Relaxed structures: Fe3PdN

In Fe3PdN, every Fe atom was replaced by Cr or Mn. Each began in the structure of Fe3PdN, and the atoms and the lattice relaxed within its symmetry.

Fe3PdN (Pm-3m), spin-polarized, relaxed in PBEsol (VASP):
{"group": "Pm-3m", "cell": {"a": 3.8}, "sites": [["Fe", "3c", 0, 0.5, 0.5], ["N", "1b", 0.5, 0.5, 0.5], ["Pd", "1a", 0, 0, 0]]}
